Relaxed structures: W3MnCo4P4

Biaxial strain was applied to W3MnCo4P4 in the (010) plane. Positive strain is tensile. Indices refer to the conventional cell of the ordered crystal (Pm). The atoms and the rest of the lattice relaxed, so that the only stress is the imposed one.

W3MnCo4P4 (Pm), spin-polarized, relaxed in PBEsol (Quantum ESPRESSO) (doubtful):
{"group": "Pm", "cell": {"a": 5.793, "b": 3.617, "c": 6.649, "beta": 90.16}, "sites": [["Co", "1a", 0.3546, 0, 0.5691], ["Co", "1a", 0.8595, 0, 0.9343], ["Co", "1b", 0.1425, 0.5, 0.0625], ["Co", "1b", 0.6478, 0.5, 0.4341], ["Mn", "1b", 0.527, 0.5, 0.8331], ["P", "1a", 0.2363, 0, 0.8775], ["P", "1a", 0.7224, 0, 0.6281], ["P", "1b", 0.2747, 0.5, 0.3775], ["P", "1b", 0.7676, 0.5, 0.1159], ["W", "1a", 0.4718, 0, 0.1709], ["W", "1a", 0.9669, 0, 0.3319], ["W", "1b", 0.029, 0.5, 0.6651]]}

W3MnCo4P4 (Pm), -1.6% biaxial strain in the (010) plane, spin-polarized, relaxed in PBEsol (Quantum ESPRESSO) (doubtful):
{"group": "Pm", "cell": {"a": 5.702, "b": 3.682, "c": 6.543, "beta": 90.17}, "sites": [["Co", "1a", 0.3562, 0, 0.5683], ["Co", "1a", 0.8592, 0, 0.9347], ["Co", "1b", 0.1428, 0.5, 0.0627], ["Co", "1b", 0.6459, 0.5, 0.4333], ["Mn", "1b", 0.5286, 0.5, 0.8344], ["P", "1a", 0.2387, 0, 0.8771], ["P", "1a", 0.7249, 0, 0.6269], ["P", "1b", 0.2715, 0.5, 0.3788], ["P", "1b", 0.7644, 0.5, 0.1126], ["W", "1a", 0.4709, 0, 0.1719], ["W", "1a", 0.9681, 0, 0.3297], ["W", "1b", 0.0288, 0.5, 0.6696]]}

W3MnCo4P4 (Pm), -0.8% biaxial strain in the (010) plane, spin-polarized, relaxed in PBEsol (Quantum ESPRESSO) (doubtful):
{"group": "Pm", "cell": {"a": 5.748, "b": 3.651, "c": 6.596, "beta": 90.17}, "sites": [["Co", "1a", 0.3553, 0, 0.5687], ["Co", "1a", 0.8596, 0, 0.9345], ["Co", "1b", 0.1426, 0.5, 0.0626], ["Co", "1b", 0.647, 0.5, 0.4337], ["Mn", "1b", 0.5273, 0.5, 0.8338], ["P", "1a", 0.2373, 0, 0.8773], ["P", "1a", 0.7238, 0, 0.6273], ["P", "1b", 0.2732, 0.5, 0.3782], ["P", "1b", 0.766, 0.5, 0.1144], ["W", "1a", 0.4713, 0, 0.1715], ["W", "1a", 0.9676, 0, 0.3306], ["W", "1b", 0.029, 0.5, 0.6674]]}

W3MnCo4P4 (Pm), +0.8% biaxial strain in the (010) plane, spin-polarized, relaxed in PBEsol (Quantum ESPRESSO) (doubtful):
{"group": "Pm", "cell": {"a": 5.841, "b": 3.582, "c": 6.703, "beta": 90.17}, "sites": [["Co", "1a", 0.3543, 0, 0.5694], ["Co", "1a", 0.8591, 0, 0.9341], ["Co", "1b", 0.142, 0.5, 0.0627], ["Co", "1b", 0.6486, 0.5, 0.4345], ["Mn", "1b", 0.5268, 0.5, 0.8327], ["P", "1a", 0.2355, 0, 0.8775], ["P", "1a", 0.721, 0, 0.6291], ["P", "1b", 0.2762, 0.5, 0.3768], ["P", "1b", 0.7687, 0.5, 0.1167], ["W", "1a", 0.4722, 0, 0.17], ["W", "1a", 0.9664, 0, 0.3335], ["W", "1b", 0.0292, 0.5, 0.6631]]}

W3MnCo4P4 (Pm), +1.6% biaxial strain in the (010) plane, spin-polarized, relaxed in PBEsol (Quantum ESPRESSO) (doubtful):
{"group": "Pm", "cell": {"a": 5.887, "b": 3.546, "c": 6.756, "beta": 90.17}, "sites": [["Co", "1a", 0.3543, 0, 0.5696], ["Co", "1a", 0.8586, 0, 0.9337], ["Co", "1b", 0.1416, 0.5, 0.0628], ["Co", "1b", 0.6491, 0.5, 0.4353], ["Mn", "1b", 0.5267, 0.5, 0.8328], ["P", "1a", 0.235, 0, 0.8774], ["P", "1a", 0.7196, 0, 0.6304], ["P", "1b", 0.2775, 0.5, 0.3759], ["P", "1b", 0.7695, 0.5, 0.1171], ["W", "1a", 0.4726, 0, 0.169], ["W", "1a", 0.9661, 0, 0.3347], ["W", "1b", 0.0294, 0.5, 0.6613]]}

W3MnCo4P4 (Pm), +1.6% biaxial strain in the (010) plane, other dimensions held, spin-polarized, relaxed in PBEsol (Quantum ESPRESSO) (doubtful):
{"group": "Pm", "cell": {"a": 5.887, "b": 3.618, "c": 6.756, "beta": 90.17}, "sites": [["Co", "1a", 0.3546, 0, 0.5702], ["Co", "1a", 0.8593, 0, 0.934], ["Co", "1b", 0.1413, 0.5, 0.063], ["Co", "1b", 0.6489, 0.5, 0.4341], ["Mn", "1b", 0.5265, 0.5, 0.8326], ["P", "1a", 0.234, 0, 0.8781], ["P", "1a", 0.722, 0, 0.6283], ["P", "1b", 0.2767, 0.5, 0.3764], ["P", "1b", 0.7692, 0.5, 0.118], ["W", "1a", 0.4715, 0, 0.1702], ["W", "1a", 0.9663, 0, 0.3343], ["W", "1b", 0.0297, 0.5, 0.6611]]}
